Relaxed structures: Ca2AuCuP2

In Ca2AuCuP2, one Au atom in 4 was replaced by Mn or Hg. All runs used one cell of 24 atoms, in which the atoms and the lattice relaxed.

Ca2AuCuP2 (P-6m2), relaxed in PBEsol:
{"group": "P-6m2", "cell": {"a": 4.118, "c": 7.836}, "sites": [["Au", "1b", 0, 0, 0.5], ["Ca", "2i", "2/3", "1/3", 0.2444], ["Cu", "1c", "1/3", "2/3", 0], ["P", "1a", 0, 0, 0], ["P", "1d", "1/3", "2/3", 0.5]]}

Mn substituting for Au in Ca2AuCuP2 (P-6m2), 1 in 4, spin-polarized, relaxed in PBEsol:
{"group": "P-6m2", "cell": {"a": 8.178, "c": 7.828}, "sites": [["Au", "3k", 0.3397, 0.1698, 0.5], ["Ca", "2i", "2/3", "1/3", 0.2462], ["Ca", "6n", 0.167, 0.334, 0.2451], ["Cu", "1a", 0, 0, 0], ["Cu", "3j", 0.5003, 0.0005, 0], ["Mn", "1d", "1/3", "2/3", 0.5], ["P", "1b", 0, 0, 0.5], ["P", "1c", "1/3", "2/3", 0], ["P", "3j", 0.3339, 0.167, 0], ["P", "3k", 0.0203, 0.5102, 0.5]]}

Mn substituting for Au in Ca2AuCuP2 (P-6m2), 1 in 4, spin-polarized, relaxed in r2SCAN:
{"group": "P-6m2", "cell": {"a": 8.278, "c": 7.87}, "sites": [["Au", "3k", 0.339, 0.1695, 0.5], ["Ca", "2i", "2/3", "1/3", 0.2481], ["Ca", "6n", 0.1653, 0.3306, 0.2455], ["Cu", "1a", 0, 0, 0], ["Cu", "3j", 0.5001, 0.0003, 0], ["Mn", "1d", "1/3", "2/3", 0.5], ["P", "1b", 0, 0, 0.5], ["P", "1c", "1/3", "2/3", 0], ["P", "3j", 0.3341, 0.167, 0], ["P", "3k", 0.0175, 0.5087, 0.5]]}

Hg substituting for Au in Ca2AuCuP2 (P-6m2), 1 in 4, relaxed in PBEsol:
{"group": "P-6m2", "cell": {"a": 8.241, "c": 7.934}, "sites": [["Au", "3k", 0.5015, 0.0029, 0.5], ["Ca", "2h", "1/3", "2/3", 0.2411], ["Ca", "6n", 0.3377, 0.1688, 0.2401], ["Cu", "1e", "2/3", "1/3", 0], ["Cu", "3j", 0.1664, 0.3328, 0], ["Hg", "1b", 0, 0, 0.5], ["P", "1a", 0, 0, 0], ["P", "1f", "2/3", "1/3", 0.5], ["P", "3j", 0.0005, 0.5002, 0], ["P", "3k", 0.1707, 0.3414, 0.5]]}

Hg substituting for Au in Ca2AuCuP2 (P-6m2), 1 in 4, relaxed in r2SCAN:
{"group": "P-6m2", "cell": {"a": 8.308, "c": 8.017}, "sites": [["Au", "3k", 0.5015, 0.0029, 0.5], ["Ca", "2h", "1/3", "2/3", 0.2419], ["Ca", "6n", 0.3378, 0.1689, 0.2409], ["Cu", "1e", "2/3", "1/3", 0], ["Cu", "3j", 0.1664, 0.3328, 0], ["Hg", "1b", 0, 0, 0.5], ["P", "1a", 0, 0, 0], ["P", "1f", "2/3", "1/3", 0.5], ["P", "3j", 0.0004, 0.5002, 0], ["P", "3k", 0.1706, 0.3411, 0.5]]}
